Relaxed structures: Sc5GaN6

In Sc5GaN6, one N atom in 24 (site 2 of 4) was replaced by C or O. All runs used one cell of 48 atoms, in which the atoms and the lattice relaxed.

Sc5GaN6 (Pmmm), relaxed in HISS:
{"group": "Pmmm", "cell": {"a": 3.135, "b": 4.463, "c": 9.364}, "sites": [["Ga", "1a", 0, 0, 0], ["N", "1d", 0.5, 0, 0.5], ["N", "1e", 0, 0.5, 0], ["N", "2r", 0, 0.5, 0.3314], ["N", "2s", 0.5, 0, 0.159], ["Sc", "1h", 0.5, 0.5, 0.5], ["Sc", "2q", 0, 0, 0.3296], ["Sc", "2t", 0.5, 0.5, 0.1618]]}

C substituting for N (site 2 of 4) in Sc5GaN6 (Pmmm), 1 in 24, spin-polarized, relaxed in r2SCAN:
{"group": "Fmm2", "cell": {"a": 8.993, "b": 12.632, "c": 18.839}, "sites": [["C", "4a", 0, 0, 0.5484], ["Ga", "8c", 0, 0.1239, 0.6235], ["Ga", "8c", 0, 0.1267, 0.125], ["N", "4a", 0, 0, 0.0441], ["N", "4a", 0, 0, 0.2064], ["N", "4a", 0, 0, 0.3744], ["N", "4a", 0, 0, 0.7081], ["N", "4a", 0, 0, 0.875], ["N", "8c", 0, 0.2478, 0.7043], ["N", "8c", 0, 0.2485, 0.0442], ["N", "8c", 0, 0.2499, 0.3749], ["N", "16e", 0.2429, 0.1255, 0.1254], ["N", "16e", 0.2493, 0.1251, 0.9591], ["N", "16e", 0.2495, 0.1253, 0.291], ["Sc", "8b", 0.25, 0.25, 0.0439], ["Sc", "8b", 0.25, 0.25, 0.2059], ["Sc", "8b", 0.25, 0.25, 0.3746], ["Sc", "8c", 0, 0.1244, 0.7894], ["Sc", "8c", 0, 0.1249, 0.2899], ["Sc", "8c", 0, 0.1254, 0.9594], ["Sc", "8c", 0, 0.1255, 0.4601], ["Sc", "8d", 0.2457, 0, 0.0442], ["Sc", "8d", 0.2491, 0, 0.2062], ["Sc", "8d", 0.2497, 0, 0.3752]]}

C substituting for N (site 2 of 4) in Sc5GaN6 (Pmmm), 1 in 24, spin-polarized, relaxed in PBEsol:
{"group": "Fmm2", "cell": {"a": 8.933, "b": 12.562, "c": 18.727}, "sites": [["C", "4a", 0, 0, 0.5476], ["Ga", "8c", 0, 0.1239, 0.6233], ["Ga", "8c", 0, 0.1264, 0.1251], ["N", "4a", 0, 0, 0.0438], ["N", "4a", 0, 0, 0.2068], ["N", "4a", 0, 0, 0.3743], ["N", "4a", 0, 0, 0.7087], ["N", "4a", 0, 0, 0.8751], ["N", "8c", 0, 0.2481, 0.7049], ["N", "8c", 0, 0.2484, 0.0436], ["N", "8c", 0, 0.2499, 0.375], ["N", "16e", 0.2437, 0.1254, 0.1255], ["N", "16e", 0.2493, 0.125, 0.9592], ["N", "16e", 0.2495, 0.1253, 0.291], ["Sc", "8b", 0.25, 0.25, 0.0437], ["Sc", "8b", 0.25, 0.25, 0.2061], ["Sc", "8b", 0.25, 0.25, 0.3746], ["Sc", "8c", 0, 0.1245, 0.7896], ["Sc", "8c", 0, 0.1249, 0.2899], ["Sc", "8c", 0, 0.1254, 0.9593], ["Sc", "8c", 0, 0.1256, 0.46], ["Sc", "8d", 0.2461, 0, 0.044], ["Sc", "8d", 0.2496, 0, 0.2064], ["Sc", "8d", 0.2497, 0, 0.3752]]}

C substituting for N (site 2 of 4) in Sc5GaN6 (Pmmm), 1 in 24, spin-polarized, relaxed in r2SCAN+D3(BJ)-ATM:
{"group": "Fmm2", "cell": {"a": 8.969, "b": 12.601, "c": 18.792}, "sites": [["C", "4a", 0, 0, 0.5482], ["Ga", "8c", 0, 0.124, 0.6235], ["Ga", "8c", 0, 0.1266, 0.125], ["N", "4a", 0, 0, 0.0442], ["N", "4a", 0, 0, 0.2063], ["N", "4a", 0, 0, 0.3744], ["N", "4a", 0, 0, 0.708], ["N", "4a", 0, 0, 0.875], ["N", "8c", 0, 0.2479, 0.7043], ["N", "8c", 0, 0.2485, 0.0443], ["N", "8c", 0, 0.2499, 0.3749], ["N", "16e", 0.2432, 0.1255, 0.1254], ["N", "16e", 0.2493, 0.1251, 0.9591], ["N", "16e", 0.2495, 0.1253, 0.2909], ["Sc", "8b", 0.25, 0.25, 0.0439], ["Sc", "8b", 0.25, 0.25, 0.2059], ["Sc", "8b", 0.25, 0.25, 0.3747], ["Sc", "8c", 0, 0.1244, 0.7894], ["Sc", "8c", 0, 0.1249, 0.2898], ["Sc", "8c", 0, 0.1254, 0.9594], ["Sc", "8c", 0, 0.1255, 0.4601], ["Sc", "8d", 0.2459, 0, 0.0442], ["Sc", "8d", 0.2493, 0, 0.2062], ["Sc", "8d", 0.2497, 0, 0.3752]]}

O substituting for N (site 2 of 4) in Sc5GaN6 (Pmmm), 1 in 24, relaxed in r2SCAN:
{"group": "Fmm2", "cell": {"a": 8.945, "b": 12.611, "c": 18.857}, "sites": [["Ga", "8c", 0, 0.1223, 0.1248], ["Ga", "8c", 0, 0.1358, 0.631], ["N", "4a", 0, 0, 0.0464], ["N", "4a", 0, 0, 0.2024], ["N", "4a", 0, 0, 0.3745], ["N", "4a", 0, 0, 0.7033], ["N", "4a", 0, 0, 0.8752], ["N", "8c", 0, 0.2472, 0.2053], ["N", "8c", 0, 0.2495, 0.0466], ["N", "8c", 0, 0.2498, 0.8752], ["N", "16e", 0.2416, 0.1246, 0.6245], ["N", "16e", 0.2494, 0.1247, 0.4596], ["N", "16e", 0.2496, 0.1251, 0.7904], ["O", "4a", 0, 0, 0.5364], ["Sc", "8b", 0.25, 0.25, 0.0436], ["Sc", "8b", 0.25, 0.25, 0.2072], ["Sc", "8b", 0.25, 0.25, 0.3749], ["Sc", "8c", 0, 0.1245, 0.2899], ["Sc", "8c", 0, 0.1248, 0.7916], ["Sc", "8c", 0, 0.1248, 0.96], ["Sc", "8c", 0, 0.1266, 0.4579], ["Sc", "8d", 0.2471, 0, 0.7059], ["Sc", "8d", 0.2481, 0, 0.5431], ["Sc", "8d", 0.2498, 0, 0.3748]]}

O substituting for N (site 2 of 4) in Sc5GaN6 (Pmmm), 1 in 24, relaxed in PBEsol:
{"group": "Fmm2", "cell": {"a": 8.894, "b": 12.539, "c": 18.735}, "sites": [["Ga", "8c", 0, 0.1228, 0.1248], ["Ga", "8c", 0, 0.1345, 0.6308], ["N", "4a", 0, 0, 0.0457], ["N", "4a", 0, 0, 0.2033], ["N", "4a", 0, 0, 0.3747], ["N", "4a", 0, 0, 0.7034], ["N", "4a", 0, 0, 0.8752], ["N", "8c", 0, 0.2476, 0.2059], ["N", "8c", 0, 0.2498, 0.546], ["N", "8c", 0, 0.2498, 0.8752], ["N", "16e", 0.2431, 0.1246, 0.6245], ["N", "16e", 0.2495, 0.1247, 0.4596], ["N", "16e", 0.2496, 0.125, 0.7904], ["O", "4a", 0, 0, 0.5371], ["Sc", "8b", 0.25, 0.25, 0.0434], ["Sc", "8b", 0.25, 0.25, 0.2073], ["Sc", "8b", 0.25, 0.25, 0.3749], ["Sc", "8c", 0, 0.1245, 0.29], ["Sc", "8c", 0, 0.1248, 0.7914], ["Sc", "8c", 0, 0.1249, 0.9598], ["Sc", "8c", 0, 0.1266, 0.458], ["Sc", "8d", 0.248, 0, 0.7061], ["Sc", "8d", 0.2489, 0, 0.543], ["Sc", "8d", 0.2499, 0, 0.3748]]}

O substituting for N (site 2 of 4) in Sc5GaN6 (Pmmm), 1 in 24, relaxed in r2SCAN+D3(BJ)-ATM:
{"group": "Fmm2", "cell": {"a": 8.923, "b": 12.579, "c": 18.807}, "sites": [["Ga", "8c", 0, 0.1226, 0.1248], ["Ga", "8c", 0, 0.1352, 0.6308], ["N", "4a", 0, 0, 0.0464], ["N", "4a", 0, 0, 0.2025], ["N", "4a", 0, 0, 0.3746], ["N", "4a", 0, 0, 0.703], ["N", "4a", 0, 0, 0.8752], ["N", "8c", 0, 0.2474, 0.2053], ["N", "8c", 0, 0.2498, 0.0465], ["N", "8c", 0, 0.2498, 0.8752], ["N", "16e", 0.2421, 0.1246, 0.6245], ["N", "16e", 0.2494, 0.1247, 0.4596], ["N", "16e", 0.2496, 0.125, 0.7904], ["O", "4a", 0, 0, 0.537], ["Sc", "8b", 0.25, 0.25, 0.0436], ["Sc", "8b", 0.25, 0.25, 0.2072], ["Sc", "8b", 0.25, 0.25, 0.3749], ["Sc", "8c", 0, 0.1245, 0.2899], ["Sc", "8c", 0, 0.1248, 0.7915], ["Sc", "8c", 0, 0.1249, 0.9599], ["Sc", "8c", 0, 0.1266, 0.458], ["Sc", "8d", 0.2474, 0, 0.7059], ["Sc", "8d", 0.2485, 0, 0.5432], ["Sc", "8d", 0.2498, 0, 0.3748]]}

O substituting for N (site 2 of 4) in Sc5GaN6 (Pmmm), 1 in 24, relaxed in HSE06:
{"group": "Fmm2", "cell": {"a": 8.917, "b": 12.586, "c": 18.828}, "sites": [["Ga", "8c", 0, 0.1223, 0.1247], ["Ga", "8c", 0, 0.1359, 0.6311], ["N", "4a", 0, 0, 0.0464], ["N", "4a", 0, 0, 0.2025], ["N", "4a", 0, 0, 0.3745], ["N", "4a", 0, 0, 0.7034], ["N", "4a", 0, 0, 0.8753], ["N", "8c", 0, 0.2471, 0.2054], ["N", "8c", 0, 0.2495, 0.0465], ["N", "8c", 0, 0.2498, 0.8752], ["N", "16e", 0.2417, 0.1246, 0.6245], ["N", "16e", 0.2494, 0.1247, 0.4596], ["N", "16e", 0.2495, 0.1251, 0.7904], ["O", "4a", 0, 0, 0.5361], ["Sc", "8b", 0.25, 0.25, 0.0437], ["Sc", "8b", 0.25, 0.25, 0.2072], ["Sc", "8b", 0.25, 0.25, 0.3749], ["Sc", "8c", 0, 0.1244, 0.2899], ["Sc", "8c", 0, 0.1248, 0.7917], ["Sc", "8c", 0, 0.1248, 0.9599], ["Sc", "8c", 0, 0.1266, 0.4579], ["Sc", "8d", 0.247, 0, 0.7058], ["Sc", "8d", 0.2481, 0, 0.5432], ["Sc", "8d", 0.2498, 0, 0.3748]]}
